Y2MnFePb2 (P-4m2)

This crystal was built from La2MnCoPb2 (P-4m2; itself made from LaFeSi by substitution) by replacing La by Y, then replacing Co by Fe.

The geometry is from PBEsol (VASP, 500 eV cutoff) under symmetry constraints. Single-point runs followed with r2SCAN (our DFT code). Values from the machine-learned potential PET-OMat-S and RPBE (our DFT code) follow a separate relaxation.

Computing times, on virtual CPUs of a shared Intel Xeon (Granite Rapids) server
Method | k-points | One run
PBEsol (VASP) | 8×8×5 | not given
RPBE (our DFT code) | 8×8×5 | 2.1 min on 1 CPU
r2SCAN (our DFT code) | 8×8×5 | 2.5 min on 2 CPUs
PET-OMat-S | n/a | under 1 s on 1 CPU
One run is the wall time to compute the 6-atom cell from scratch, at fixed geometry with those k-points, plus any analysis of its bands, orbitals and charges, which differs between methods.

A machine-learned potential finds that this structure, once disturbed, distorts and gains at least 13 meV per atom. The density of states is a broadened average over interpolated bands, and can be 20% or more from the value at the Fermi level itself. The formation energy's elemental references include antiferromagnetic fcc Mn. The spins were started parallel, and another order may lie lower.

The crystal is tetragonal (P-4m2). Its primitive cell in extended XYZ format, in Å:
6
Lattice="4.3246 0 0 0 4.3246 0 0 0 7.2239" pbc="T T T"
Mn 2.162 2.162 0
Fe 0 0 0
Y 2.162 0 4.968
Y 0 2.162 2.256
Pb 2.162 0 1.752
Pb 0 2.162 5.471

Property | PBEsol | PET-OMat-S | r2SCAN | RPBE
Formation energy (eV/atom) | −0.124 | −0.150 | n/a | −0.130
Spin moment per atom (μB) | 1.01 | n/a | 1.09 | 1.08
Volume per atom (Å³) | 22.52 | 23.62 | n/a | 24.61
Bulk modulus (GPa) | n/a | 65 | n/a | n/a
Density of states at E_F (states/eV per atom) | 0.96 | n/a | 0.61 | 0.86

It has no band gap in PBEsol, and the states at the Fermi level are mainly Fe d and Mn d.

At 0 K, PET-OMat-S finds it unstable, with imaginary vibration in a supercell of 24 atoms (down to 47i cm⁻¹).